Crystal record: PbLaO2F (P21/m)

PbLaO2F was built from PbBiO2F (P21/m) by replacing Bi by La.

How was it computed?
Our DFT code relaxed the cell in PBEsol, with our DFT code's soft PAW datasets, plane waves to 420 eV, Gaussian smearing of 0.02 eV. A copy was also relaxed with the hybrid HSE06 (our DFT code), the machine-learned potential SevenNet-0 and r2SCAN (our DFT code).

Computing times, on virtual CPUs of a shared AMD EPYC server
Method | k-points | One run
PBEsol (our DFT code) | 4×7×4 | 32 s on 1 CPU
r2SCAN (our DFT code) | 4×7×4 | 33 s on 1 CPU
TASK (VASP) | 4×7×4 | not given
HSE06 (our DFT code) | 3×4×3 | 58 s on 1 CPU
r2SCANh (our DFT code) | 3×4×3 | 49 s on 2 CPUs
SevenNet-0 | n/a | under 1 s on 1 CPU
One run is the wall time to compute the 10-atom cell from scratch, at fixed geometry with those k-points, plus any analysis of its bands, orbitals and charges, which differs between methods. Semilocal runs correct the energies, forces and stresses of HSE06 (our DFT code) and r2SCANh (our DFT code) for a coarse k-mesh, and a single run's time leaves them out.

Spin-orbit coupling is left out of the properties listed below, though the crystal holds Pb. The HSE06 k-mesh is coarse, which can put its gap about 0.05 eV off.

Where are the atoms?
The crystal is monoclinic (P21/m). Its primitive cell in fractional coordinates:
a, b, c = 6.661, 3.928, 7.869 Å; α, β, γ = 90°, 109.3°, 90°
O 0.3966 0.75 0.3616
O 0.6034 0.25 0.6384
O 0.8844 0.75 0.8764
O 0.1156 0.25 0.1236
F 0.1408 0.75 0.5965
F 0.8592 0.25 0.4035
Pb 0.2479 0.75 0.0419
Pb 0.7521 0.25 0.9581
La 0.7523 0.75 0.5573
La 0.2477 0.25 0.4427

La has 3 F at 2.50 to 2.53 and 4 O at 2.36 to 2.38 Å; Pb has 4 O at 2.33 to 2.38 Å.

What is known of its stability?
At 0 K, PBEsol finds no imaginary vibration at the zone centre.

What does the calculation predict?
Property | PBEsol | HSE06 | SevenNet-0 | r2SCAN
Band gap (eV) | 2.69 | 3.64 | n/a | 3.09
Formation energy (eV/atom) | −2.729 | −2.785 | −2.749 | −2.938
Volume per atom (Å³) | 19.43 | 20.06 | 20.34 | 19.82
Mean static permittivity | 13.1 | n/a | n/a | 13.0
Bulk modulus (GPa) | 41 | 42 | 37 | 44
Harmonic-mean electron mass (m_e) | n/a | 0.887 | n/a | n/a

In PBEsol the gap is indirect; the valence edge is mainly O p and Pb s. PBEsol in the program GPAW has no result, as it didn't converge within the allowed steps.